Relaxed structures: La2O3

One point defect at a time was put into strained La2O3: O vacancy (4-fold site); O vacancy (6-fold site); La interstitial. The perfect cell has 30 atoms. Its lattice was held, and the atoms relaxed.

A neutral O vacancy (4-fold site) in La2O3 (P-3m1), under -1% of biaxial strain in the (0001) plane, 30-atom cell, relaxed in PBEsol (VASP):
{"group": "P31m", "cell": {"a": 6.695, "c": 12.228}, "sites": [["La", "1a", 0, 0, 0.1179], ["La", "1a", 0, 0, 0.6115], ["La", "2b", "1/3", "2/3", 0.122], ["La", "2b", "1/3", "2/3", 0.6241], ["La", "3c", 0, 0.3341, 0.3751], ["La", "3c", 0, 0.3401, 0.8768], ["O", "1a", 0, 0, 0.3241], ["O", "2b", "1/3", "2/3", 0.3217], ["O", "2b", "1/3", "2/3", 0.8202], ["O", "3c", 0, 0.3229, 0.6828], ["O", "3c", 0, 0.33, 0.1782], ["O", "3c", 0, 0.6549, 0.0003], ["O", "3c", 0, 0.6588, 0.5029]]}

A neutral O vacancy (6-fold site) in La2O3 (P-3m1), under -1% of biaxial strain in the (0001) plane, 30-atom cell, relaxed in PBEsol (VASP):
{"group": "P-31m", "cell": {"a": 6.695, "c": 12.228}, "sites": [["La", "6k", 0, 0.3318, 0.6212], ["La", "6k", 0, 0.3416, 0.1262], ["O", "1b", 0, 0, 0.5], ["O", "2c", "1/3", "2/3", 0], ["O", "2d", "1/3", "2/3", 0.5], ["O", "6k", 0, 0.3263, 0.8205], ["O", "6k", 0, 0.337, 0.3245]]}

A neutral La interstitial in La2O3 (P-3m1), under -1% of biaxial strain in the (0001) plane, 30-atom cell, spin-polarized, relaxed in PBEsol (VASP):
{"group": "P-31m", "cell": {"a": 6.695, "c": 12.228}, "sites": [["La", "1b", 0, 0, 0.5], ["La", "6k", 0, 0.3294, 0.875], ["La", "6k", 0, 0.3656, 0.357], ["O", "2e", 0, 0, 0.2445], ["O", "4h", "1/3", "2/3", 0.2446], ["O", "6k", 0, 0.3253, 0.5759], ["O", "6k", 0, 0.3344, 0.0715]]}
